Computed properties of Y2SiTe (I41/amd)

Y2SiTe was modelled from Y2SiSe (I41/amd) by replacing Se by Te.

Method
Structure relaxed by r2SCAN in our DFT code. Relaxed separately: PBEsol (our DFT code), the machine-learned potential MACE-MPA-0 and LDA (GPAW).

Computing times, on virtual CPUs of a shared AMD EPYC server
Method | k-points | One run
r2SCAN (our DFT code) | 9×9×9 | 85 s on 1 CPU
PBEsol (our DFT code) | 9×9×9 | 64 s on 1 CPU
LDA (GPAW) | 9×9×9 | not given
LAK (VASP) | 9×9×9 | not given
SCAN+rVV10 (VASP) | 9×9×9 | not given
HSE06 (our DFT code) | 7×7×7 | 97 s on 8 CPUs
MACE-MPA-0 | n/a | under 1 s on 1 CPU
One run is the wall time to compute the 8-atom cell from scratch, at fixed geometry with those k-points, plus any analysis of its bands, orbitals and charges, which differs between methods.

The density of states is a broadened average over interpolated bands, and can be 20% or more from the value at the Fermi level itself.

Structure
The crystal is tetragonal (I41/amd). Its primitive cell in JSON:
{"lattice_angstrom": [[-3.0143, 3.0143, 6.0618], [3.0143, -3.0143, 6.0618], [3.0143, 3.0143, -6.0618]], "species": ["Si", "Si", "Te", "Te", "Y", "Y", "Y", "Y"], "fractional": [[0.25, 0.75, 0.5], [0.5, 0.5, 0.0], [0.0, 0.0, 0.0], [0.75, 0.25, 0.5], [0.7359, 0.7359, 0.0], [0.0141, 0.5141, 0.5], [0.4859, 0.9859, 0.5], [0.2641, 0.2641, 0.0]]}

Properties
Property | r2SCAN | PBEsol | MACE-MPA-0 | LDA
Formation energy (eV/atom) | −1.267 | −1.116 | −1.098 | −1.144
Volume per atom (Å³) | 27.54 | 26.22 | 27.61 | 25.40
Bulk modulus (GPa) | n/a | 68 | 58 | n/a
Density of states at E_F (states/eV per atom) | 0.13 | 0.21 | n/a | 0.21
Shear modulus (GPa) | n/a | 40 | 38 | n/a
Debye temperature from elasticity (K) | n/a | 307 | 300 | n/a

It has no band gap in r2SCAN, and the states at the Fermi level are mainly Y d and Si p. It has none in HSE06 either.

Stability
At 0 K, r2SCAN finds no imaginary vibration in a supercell of 64 atoms.